Relaxed structures: NaAuO2

In NaAuO2, every O atom was replaced by S or Se. Each began in the structure of NaAuO2, and the atoms and the lattice relaxed within its symmetry.

NaAuO2 (C2/m), relaxed in TM (VASP):
{"group": "C2/m", "cell": {"a": 6.436, "b": 3.022, "c": 6.119, "beta": 118.02}, "sites": [["Au", "2c", 0, 0, 0.5], ["Na", "2a", 0, 0, 0], ["O", "4i", 0.088, 0.5, 0.7491]]}

NaAuO2 (C2/m), relaxed in vdW-DF (SIESTA):
{"group": "C2/m", "cell": {"a": 6.801, "b": 3.116, "c": 6.349, "beta": 120.23}, "sites": [["Au", "2c", 0, 0, 0.5], ["Na", "2a", 0, 0, 0], ["O", "4i", 0.0876, 0.5, 0.7502]]}

NaAuS2 (C2/m), relaxed in TM (VASP):
{"group": "C2/m", "cell": {"a": 8.25, "b": 3.522, "c": 6.841, "beta": 117.19}, "sites": [["Au", "2c", 0, 0, 0.5], ["Na", "2a", 0, 0, 0], ["S", "4i", 0.1184, 0.5, 0.7561]]}

NaAuS2 (C2/m), relaxed in vdW-DF (SIESTA):
{"group": "C2/m", "cell": {"a": 8.719, "b": 3.645, "c": 7.22, "beta": 120.68}, "sites": [["Au", "2c", 0, 0, 0.5], ["Na", "2a", 0, 0, 0], ["S", "4i", 0.1133, 0.5, 0.7634]]}

NaAuSe2 (C2/m), relaxed in vdW-DF (SIESTA) (doubtful: it relaxed to a cell whose proportions differ from the given one's by over 8%):
{"group": "C2/m", "cell": {"a": 9.352, "b": 3.916, "c": 7.352, "beta": 121.69}, "sites": [["Au", "2c", 0, 0, 0.5], ["Na", "2a", 0, 0, 0], ["Se", "4i", 0.1205, 0.5, 0.7757]]}
